Trigonal Ga3Al3P2As4 from first principles

The starting structure is that of GaAs (P6_3mc), with 1/3 of the As replaced by P and 1/2 of the Ga replaced by Al in one ordered arrangement.

PBEsol: plane-wave DFT (VASP), gave the structure
SevenNet-l3i5: machine-learned potential, relaxed for itself

Computing times, on virtual CPUs of a shared server
Method | k-points | One run
PBEsol (VASP) | 7×7×1 | not given
r2SCAN+D3(BJ) (GPAW) | 7×7×1 | 2.4 min on 2 CPUs
SevenNet-l3i5 | n/a | under 1 s on 1 CPU
One run is the wall time to compute the 12-atom cell from scratch, at fixed geometry with those k-points, plus any analysis of its bands, orbitals and charges, which differs between methods.

The formation energy's elemental references include orthorhombic P.

The crystal is trigonal (P3m1). Its primitive cell in POSCAR format:
Ga3Al3P2As4
1.0
1.9734 3.4181 0
-3.9469 0 0
0 0 19.5062
Al P Ga As
3 2 3 4
Direct
0.6667 0.3333 0.338
0.3333 0.6667 0.4982
0.6667 0.3333 0.9981
0.6667 0.3333 0.46
0.6667 0.3333 0.7901
0.3333 0.6667 0.1684
0.6667 0.3333 0.6688
0.3333 0.6667 0.8284
0.6667 0.3333 0.1246
0.3333 0.6667 0.2942
0.3333 0.6667 0.6247
0.3333 0.6667 0.9545

Property | Method and value
Formation energy (eV/atom) | PBEsol gives −0.393, SevenNet-l3i5 gives −0.450
Bulk modulus (GPa) | SevenNet-l3i5 gives 67

At 0 K, SevenNet-l3i5 finds no imaginary vibration in a supercell of 48 atoms.